Relaxed structures: K2Li4AsSb

In K2Li4AsSb, every As atom was replaced by P or Bi. Each began in the structure of K2Li4AsSb, and the atoms and the lattice relaxed within its symmetry.

K2Li4AsSb (Pmm2), relaxed in BLYP (VASP):
{"group": "Pmm2", "cell": {"a": 4.666, "b": 6.939, "c": 6.687}, "sites": [["As", "1c", 0.5, 0, 0.4354], ["K", "1a", 0, 0, 0.0146], ["K", "1d", 0.5, 0.5, 0.1983], ["Li", "2g", 0, 0.185, 0.5022], ["Li", "2h", 0.5, 0.2939, 0.6811], ["Sb", "1b", 0, 0.5, 0.769]]}

K2Li4AsSb (Pmm2), relaxed in r2SCAN+SOC (our DFT code):
{"group": "Pmm2", "cell": {"a": 4.606, "b": 6.88, "c": 6.424}, "sites": [["As", "1c", 0.5, 0, 0.4334], ["K", "1a", 0, 0, 0.0042], ["K", "1d", 0.5, 0.5, 0.2093], ["Li", "2g", 0, 0.1865, 0.4942], ["Li", "2h", 0.5, 0.2915, 0.6892], ["Sb", "1b", 0, 0.5, 0.77]]}

K2Li4AsSb (Pmm2), relaxed in HISS (our DFT code):
{"group": "Pmm2", "cell": {"a": 4.594, "b": 6.883, "c": 6.44}, "sites": [["As", "1c", 0.5, 0, 0.4353], ["K", "1a", 0, 0, 0.0052], ["K", "1d", 0.5, 0.5, 0.2081], ["Li", "2g", 0, 0.1855, 0.4955], ["Li", "2h", 0.5, 0.2925, 0.6879], ["Sb", "1b", 0, 0.5, 0.7685]]}

K2Li4AsSb (Pmm2), relaxed in PBEsol+D3(BJ) (SIESTA):
{"group": "Pmm2", "cell": {"a": 4.53, "b": 6.677, "c": 6.042}, "sites": [["As", "1c", 0.5, 0, 0.4183], ["K", "1a", 0, 0, 0.9891], ["K", "1d", 0.5, 0.5, 0.2242], ["Li", "2g", 0, 0.1947, 0.4772], ["Li", "2h", 0.5, 0.2839, 0.7066], ["Sb", "1b", 0, 0.5, 0.7847]]}

K2Li4PSb (Pmm2), relaxed in PBEsol (our DFT code):
{"group": "Pmm2", "cell": {"a": 4.511, "b": 6.706, "c": 6.358}, "sites": [["K", "1a", 0, 0, 0.0092], ["K", "1d", 0.5, 0.5, 0.2111], ["Li", "2g", 0, 0.1847, 0.4907], ["Li", "2h", 0.5, 0.2846, 0.6872], ["P", "1c", 0.5, 0, 0.4339], ["Sb", "1b", 0, 0.5, 0.7737]]}

K2Li4PSb (Pmm2), relaxed in r2SCAN (our DFT code):
{"group": "Pmm2", "cell": {"a": 4.54, "b": 6.806, "c": 6.383}, "sites": [["K", "1a", 0, 0, 0.0086], ["K", "1d", 0.5, 0.5, 0.2112], ["Li", "2g", 0, 0.1827, 0.4929], ["Li", "2h", 0.5, 0.2866, 0.6853], ["P", "1c", 0.5, 0, 0.4379], ["Sb", "1b", 0, 0.5, 0.7695]]}

K2Li4PSb (Pmm2), relaxed in HISS (our DFT code):
{"group": "Pmm2", "cell": {"a": 4.524, "b": 6.799, "c": 6.395}, "sites": [["K", "1a", 0, 0, 0.0101], ["K", "1d", 0.5, 0.5, 0.2103], ["Li", "2g", 0, 0.1815, 0.4941], ["Li", "2h", 0.5, 0.287, 0.6838], ["P", "1c", 0.5, 0, 0.4394], ["Sb", "1b", 0, 0.5, 0.7682]]}

K2Li4PSb (Pmm2), relaxed in PBEsol+D3(BJ) (SIESTA):
{"group": "Pmm2", "cell": {"a": 4.467, "b": 6.594, "c": 6.047}, "sites": [["K", "1a", 0, 0, 0.9958], ["K", "1d", 0.5, 0.5, 0.2239], ["Li", "2g", 0, 0.1906, 0.4776], ["Li", "2h", 0.5, 0.2792, 0.7008], ["P", "1c", 0.5, 0, 0.4235], ["Sb", "1b", 0, 0.5, 0.7839]]}

K2Li4BiSb (Pmm2), relaxed in PBEsol (our DFT code):
{"group": "Pmm2", "cell": {"a": 4.789, "b": 7.059, "c": 6.525}, "sites": [["Bi", "1c", 0.5, 0, 0.4153], ["K", "1a", 0, 0, 0.9858], ["K", "1d", 0.5, 0.5, 0.2043], ["Li", "2g", 0, 0.2027, 0.4971], ["Li", "2h", 0.5, 0.3039, 0.7039], ["Sb", "1b", 0, 0.5, 0.7763]]}

K2Li4BiSb (Pmm2), relaxed in r2SCAN (our DFT code):
{"group": "Pmm2", "cell": {"a": 4.821, "b": 7.146, "c": 6.582}, "sites": [["Bi", "1c", 0.5, 0, 0.4188], ["K", "1a", 0, 0, 0.9873], ["K", "1d", 0.5, 0.5, 0.2033], ["Li", "2g", 0, 0.2006, 0.4997], ["Li", "2h", 0.5, 0.3054, 0.701], ["Sb", "1b", 0, 0.5, 0.7729]]}

K2Li4BiSb (Pmm2), relaxed in BLYP (VASP):
{"group": "Pmm2", "cell": {"a": 4.89, "b": 7.17, "c": 6.93}, "sites": [["Bi", "1c", 0.5, 0, 0.4188], ["K", "1a", 0, 0, 0.0009], ["K", "1d", 0.5, 0.5, 0.1879], ["Li", "2g", 0, 0.1994, 0.5105], ["Li", "2h", 0.5, 0.3079, 0.6912], ["Sb", "1b", 0, 0.5, 0.7728]]}

K2Li4BiSb (Pmm2), relaxed in r2SCAN+SOC (our DFT code):
{"group": "Pmm2", "cell": {"a": 4.817, "b": 7.126, "c": 6.609}, "sites": [["Bi", "1c", 0.5, 0, 0.4186], ["K", "1a", 0, 0, 0.989], ["K", "1d", 0.5, 0.5, 0.2018], ["Li", "2g", 0, 0.2008, 0.5002], ["Li", "2h", 0.5, 0.305, 0.7004], ["Sb", "1b", 0, 0.5, 0.7731]]}

K2Li4BiSb (Pmm2), relaxed in HISS (our DFT code):
{"group": "Pmm2", "cell": {"a": 4.808, "b": 7.138, "c": 6.618}, "sites": [["Bi", "1c", 0.5, 0, 0.421], ["K", "1a", 0, 0, 0.9895], ["K", "1d", 0.5, 0.5, 0.201], ["Li", "2g", 0, 0.1998, 0.5013], ["Li", "2h", 0.5, 0.3064, 0.6993], ["Sb", "1b", 0, 0.5, 0.7711]]}

K2Li4BiSb (Pmm2), relaxed in PBEsol+D3(BJ) (SIESTA) (doubtful: it relaxed to a cell whose proportions differ from the given one's by over 8%):
{"group": "Pmm2", "cell": {"a": 4.745, "b": 6.971, "c": 6.015}, "sites": [["Bi", "1c", 0.5, 0, 0.4009], ["K", "1a", 0, 0, 0.9618], ["K", "1d", 0.5, 0.5, 0.2296], ["Li", "2g", 0, 0.2109, 0.4737], ["Li", "2h", 0.5, 0.2953, 0.7272], ["Sb", "1b", 0, 0.5, 0.7896]]}
